Relaxed structures: Ti2Fe3Al

A uniaxial stress strained Ti2Fe3Al along [001]. Positive strain is tensile. The atoms and the rest of the lattice relaxed, so that the only stress is the imposed one.

Ti2Fe3Al (P4/mmm), relaxed in r2SCAN (VASP):
{"group": "P4/mmm", "cell": {"a": 2.914, "c": 8.673}, "sites": [["Al", "1b", 0, 0, 0.5], ["Fe", "1c", 0.5, 0.5, 0], ["Fe", "2h", 0.5, 0.5, 0.3344], ["Ti", "2g", 0, 0, 0.1722]]}

Ti2Fe3Al (P4/mmm), relaxed in rMS-RPBEl (VASP):
{"group": "P4/mmm", "cell": {"a": 2.927, "c": 8.718}, "sites": [["Al", "1b", 0, 0, 0.5], ["Fe", "1c", 0.5, 0.5, 0], ["Fe", "2h", 0.5, 0.5, 0.3339], ["Ti", "2g", 0, 0, 0.1719]]}

Ti2Fe3Al (P4/mmm), +1% uniaxial strain along [001], relaxed in r2SCAN (VASP):
{"group": "P4/mmm", "cell": {"a": 2.908, "c": 8.76}, "sites": [["Al", "1b", 0, 0, 0.5], ["Fe", "1c", 0.5, 0.5, 0], ["Fe", "2h", 0.5, 0.5, 0.334], ["Ti", "2g", 0, 0, 0.1721]]}

Ti2Fe3Al (P4/mmm), +1% uniaxial strain along [001], relaxed in PBEsol (GPAW):
{"group": "P4/mmm", "cell": {"a": 2.901, "c": 8.725}, "sites": [["Al", "1b", 0, 0, 0.5], ["Fe", "1c", 0.5, 0.5, 0], ["Fe", "2h", 0.5, 0.5, 0.3333], ["Ti", "2g", 0, 0, 0.1717]]}

Ti2Fe3Al (P4/mmm), +1% uniaxial strain along [001], relaxed in rMS-RPBEl (VASP):
{"group": "P4/mmm", "cell": {"a": 2.921, "c": 8.804}, "sites": [["Al", "1b", 0, 0, 0.5], ["Fe", "1c", 0.5, 0.5, 0], ["Fe", "2h", 0.5, 0.5, 0.333], ["Ti", "2g", 0, 0, 0.1717]]}

Ti2Fe3Al (P4/mmm), +1% uniaxial strain along [001], relaxed in WC (SIESTA):
{"group": "P4/mmm", "cell": {"a": 2.904, "c": 8.713}, "sites": [["Al", "1b", 0, 0, 0.5], ["Fe", "1c", 0.5, 0.5, 0], ["Fe", "2h", 0.5, 0.5, 0.3329], ["Ti", "2g", 0, 0, 0.1716]]}

Ti2Fe3Al (P4/mmm), +2% uniaxial strain along [001], relaxed in r2SCAN (VASP):
{"group": "P4/mmm", "cell": {"a": 2.902, "c": 8.846}, "sites": [["Al", "1b", 0, 0, 0.5], ["Fe", "1c", 0.5, 0.5, 0], ["Fe", "2h", 0.5, 0.5, 0.3335], ["Ti", "2g", 0, 0, 0.1719]]}

Ti2Fe3Al (P4/mmm), +2% uniaxial strain along [001], relaxed in PBEsol (GPAW):
{"group": "P4/mmm", "cell": {"a": 2.894, "c": 8.812}, "sites": [["Al", "1b", 0, 0, 0.5], ["Fe", "1c", 0.5, 0.5, 0], ["Fe", "2h", 0.5, 0.5, 0.3328], ["Ti", "2g", 0, 0, 0.1715]]}

Ti2Fe3Al (P4/mmm), +2% uniaxial strain along [001], relaxed in rMS-RPBEl (VASP):
{"group": "P4/mmm", "cell": {"a": 2.915, "c": 8.892}, "sites": [["Al", "1b", 0, 0, 0.5], ["Fe", "1c", 0.5, 0.5, 0], ["Fe", "2h", 0.5, 0.5, 0.3325], ["Ti", "2g", 0, 0, 0.1716]]}

Ti2Fe3Al (P4/mmm), +2% uniaxial strain along [001], relaxed in WC (SIESTA):
{"group": "P4/mmm", "cell": {"a": 2.896, "c": 8.799}, "sites": [["Al", "1b", 0, 0, 0.5], ["Fe", "1c", 0.5, 0.5, 0], ["Fe", "2h", 0.5, 0.5, 0.3326], ["Ti", "2g", 0, 0, 0.1714]]}

Ti2Fe3Al (P4/mmm), +3% uniaxial strain along [001], relaxed in r2SCAN (VASP):
{"group": "P4/mmm", "cell": {"a": 2.896, "c": 8.933}, "sites": [["Al", "1b", 0, 0, 0.5], ["Fe", "1c", 0.5, 0.5, 0], ["Fe", "2h", 0.5, 0.5, 0.333], ["Ti", "2g", 0, 0, 0.1718]]}

Ti2Fe3Al (P4/mmm), +3% uniaxial strain along [001], relaxed in PBEsol (GPAW):
{"group": "P4/mmm", "cell": {"a": 2.887, "c": 8.898}, "sites": [["Al", "1b", 0, 0, 0.5], ["Fe", "1c", 0.5, 0.5, 0], ["Fe", "2h", 0.5, 0.5, 0.3324], ["Ti", "2g", 0, 0, 0.1713]]}

Ti2Fe3Al (P4/mmm), +3% uniaxial strain along [001], relaxed in rMS-RPBEl (VASP):
{"group": "P4/mmm", "cell": {"a": 2.909, "c": 8.979}, "sites": [["Al", "1b", 0, 0, 0.5], ["Fe", "1c", 0.5, 0.5, 0], ["Fe", "2h", 0.5, 0.5, 0.3323], ["Ti", "2g", 0, 0, 0.1715]]}

Ti2Fe3Al (P4/mmm), +3% uniaxial strain along [001], relaxed in WC (SIESTA):
{"group": "P4/mmm", "cell": {"a": 2.889, "c": 8.885}, "sites": [["Al", "1b", 0, 0, 0.5], ["Fe", "1c", 0.5, 0.5, 0], ["Fe", "2h", 0.5, 0.5, 0.3319], ["Ti", "2g", 0, 0, 0.1711]]}

Ti2Fe3Al (P4/mmm), +3% uniaxial strain along [001], other dimensions held, relaxed in r2SCAN (VASP):
{"group": "P4/mmm", "cell": {"a": 2.914, "c": 8.933}, "sites": [["Al", "1b", 0, 0, 0.5], ["Fe", "1c", 0.5, 0.5, 0], ["Fe", "2h", 0.5, 0.5, 0.3329], ["Ti", "2g", 0, 0, 0.1717]]}

Ti2Fe3Al (P4/mmm), +3% uniaxial strain along [001], other dimensions held, relaxed in PBEsol (GPAW):
{"group": "P4/mmm", "cell": {"a": 2.908, "c": 8.898}, "sites": [["Al", "1b", 0, 0, 0.5], ["Fe", "1c", 0.5, 0.5, 0], ["Fe", "2h", 0.5, 0.5, 0.3323], ["Ti", "2g", 0, 0, 0.1713]]}

Ti2Fe3Al (P4/mmm), +3% uniaxial strain along [001], other dimensions held, relaxed in rMS-RPBEl (VASP):
{"group": "P4/mmm", "cell": {"a": 2.927, "c": 8.979}, "sites": [["Al", "1b", 0, 0, 0.5], ["Fe", "1c", 0.5, 0.5, 0], ["Fe", "2h", 0.5, 0.5, 0.3322], ["Ti", "2g", 0, 0, 0.1715]]}

Ti2Fe3Al (P4/mmm), +3% uniaxial strain along [001], other dimensions held, relaxed in WC (SIESTA):
{"group": "P4/mmm", "cell": {"a": 2.91, "c": 8.885}, "sites": [["Al", "1b", 0, 0, 0.5], ["Fe", "1c", 0.5, 0.5, 0], ["Fe", "2h", 0.5, 0.5, 0.3317], ["Ti", "2g", 0, 0, 0.1711]]}
